BaSr3Pb4 (Cm)

BaSr3Pb4 was derived from BaPb (Cmcm) by replacing 75% of the Ba by Sr in an ordered pattern.

How was it computed?
Quantum ESPRESSO relaxed the cell in PBE, with GBRV 1.5 ultrasoft PBE pseudopotentials, cutoffs of 40 Ry for the orbitals and 320 Ry for the density, and Gaussian smearing of 0.1 eV. That geometry also served for r2SCAN (VASP). A copy was also relaxed with the machine-learned potential PET-OMat-S.

Computing times, on virtual CPUs of a shared server
Method | k-points | One run
PBE (Quantum ESPRESSO) | 6×5×5 | 2.9 min on 8 CPUs
r2SCAN (VASP) | 6×5×5 | not given
PET-OMat-S | n/a | under 1 s on 1 CPU
One run is the wall time to compute the 8-atom cell from scratch, at fixed geometry with those k-points, plus any analysis of its bands, orbitals and charges, which differs between methods.

The density of states is a broadened average over interpolated bands, and can be 20% or more from the value at the Fermi level itself.

Where are the atoms?
data_BaSr3Pb4
_symmetry_space_group_name_H-M 'Cm'
_symmetry_Int_Tables_number 8
_cell_length_a 10.37
_cell_length_b 9.475
_cell_length_c 6.81
_cell_angle_alpha 90
_cell_angle_beta 112.35
_cell_angle_gamma 90
loop_
_atom_site_label
_atom_site_fract_x
_atom_site_fract_y
_atom_site_fract_z
Sr1 0.0592 0.2492 0.7355
Ba1 0.1948 0 0.2784
Sr2 0.69 0 0.2624
Pb1 0.4153 0.2521 0.1628
Pb2 0.3361 0 0.839
Pb3 0.8302 0 0.8236

What is known of its stability?
At 0 K, PET-OMat-S finds no imaginary vibration in a supercell of 64 atoms. Its PBE energy of mixing from BaPb and SrPb in the Cmcm structure is +5 meV/atom.

What does the calculation predict?
Property | PBE | PET-OMat-S | r2SCAN
Formation energy (eV/atom) | −0.562 | −0.564 | n/a
Volume per atom (Å³) | 38.68 | 38.97 | n/a
Bulk modulus (GPa) | n/a | 27 | n/a
Density of states within 0.4 eV of E_F (states/eV per atom) | 0.47 | n/a | 0.40

It has no band gap in PBE, and the states at the Fermi level are mainly Sr d and Pb p.